Tetragonal K2Na2PBr from first principles

This crystal was derived from Cs2Na2PBr (P4mm; itself made from CsNaSe by substitution) by replacing Cs by K.

VASP relaxed the cell in PBE, with PBE PAW potentials (Na_pv, P, K_sv, Br), a 450 eV cutoff, Gaussian smearing of 0.02 eV. That geometry also served for G0W0@PBE (ABINIT) and MS2 (GPAW). A copy was also relaxed with the machine-learned potential PET-MAD-S 1.6.

Computing times, on virtual CPUs of a shared server
Method | k-points | One run
PBE (VASP) | 5×5×3 | not given
MS2 (GPAW) | 5×5×3 | 76 s on 2 CPUs
HSE06@PBE (GPAW) | 3×3×2 | 30 s on 2 CPUs
G0W0@PBE (ABINIT) | 2×2×2 | not given
PET-MAD-S 1.6 | n/a | under 1 s on 1 CPU
One run is the wall time to compute the 6-atom cell from scratch, at fixed geometry with those k-points, plus any analysis of its bands, orbitals and charges, which differs between methods.

The G0W0@PBE gap is rough, as its k-mesh is coarse. The formation energy's elemental references include the Br2 molecule and orthorhombic P.

Property | Method and value
Band gap (eV) | PBE gives 0.24, G0W0@PBE gives 0.72, MS2 gives 0.59
Formation energy (eV/atom) | PBE gives −0.758, PET-MAD-S 1.6 gives −0.929
Volume per atom (Å³) | PBE gives 31.68, PET-MAD-S 1.6 gives 30.80
Bulk modulus (GPa) | PBE gives 15, PET-MAD-S 1.6 gives 16
Harmonic-mean electron mass (m_e) | MS2 gives 0.203
Shear modulus (GPa) | PBE gives 7, PET-MAD-S 1.6 gives 9

The PBE gap is so narrow that the bands may be crossed or inverted. Local-orbital LDA in the program SIESTA disagrees on the volume per atom, giving 28.08 Å³.

At 0 K, PBE finds no imaginary vibration at the zone centre.

data_K2Na2PBr
_symmetry_space_group_name_H-M 'P4mm'
_symmetry_Int_Tables_number 99
_cell_length_a 4.967
_cell_length_b 4.967
_cell_length_c 7.705
_cell_angle_alpha 90
_cell_angle_beta 90
_cell_angle_gamma 90
loop_
_atom_site_label
_atom_site_fract_x
_atom_site_fract_y
_atom_site_fract_z
Na1 0 0.5 0.9654
P1 0 0 0.7941
Br1 0.5 0.5 0.2378
K1 0.5 0.5 0.6619
K2 0 0 0.3755